Relaxed structures: ZrSi

Biaxial strain was applied to ZrSi in the (001) plane. Positive strain is tensile. The atoms and the rest of the lattice relaxed, so that the only stress is the imposed one.

ZrSi (Pnma), -0.8% biaxial strain in the (001) plane, relaxed in PBEsol (VASP):
{"group": "Pnma", "cell": {"a": 6.893, "b": 3.745, "c": 5.301}, "sites": [["Si", "4c", 0.0429, 0.25, 0.6375], ["Zr", "4c", 0.1747, 0.25, 0.1246]]}

ZrSi (Pnma), -1.6% biaxial strain in the (001) plane, relaxed in PBEsol (VASP):
{"group": "Pnma", "cell": {"a": 6.837, "b": 3.715, "c": 5.323}, "sites": [["Si", "4c", 0.0433, 0.25, 0.6367], ["Zr", "4c", 0.1735, 0.25, 0.1237]]}

ZrSi (Pnma), -2.4% biaxial strain in the (001) plane, relaxed in PBEsol (VASP):
{"group": "Pnma", "cell": {"a": 6.782, "b": 3.684, "c": 5.346}, "sites": [["Si", "4c", 0.0436, 0.25, 0.636], ["Zr", "4c", 0.1723, 0.25, 0.1228]]}

ZrSi (Pnma), -2.4% biaxial strain in the (001) plane, relaxed in r2SCAN (VASP):
{"group": "Pnma", "cell": {"a": 6.839, "b": 3.703, "c": 5.379}, "sites": [["Si", "4c", 0.0434, 0.25, 0.6346], ["Zr", "4c", 0.1724, 0.25, 0.1225]]}

ZrSi (Pnma), -2.4% biaxial strain in the (001) plane, other dimensions held, relaxed in PBEsol (VASP):
{"group": "Pnma", "cell": {"a": 6.782, "b": 3.684, "c": 5.279}, "sites": [["Si", "4c", 0.0433, 0.25, 0.6366], ["Zr", "4c", 0.1733, 0.25, 0.1235]]}
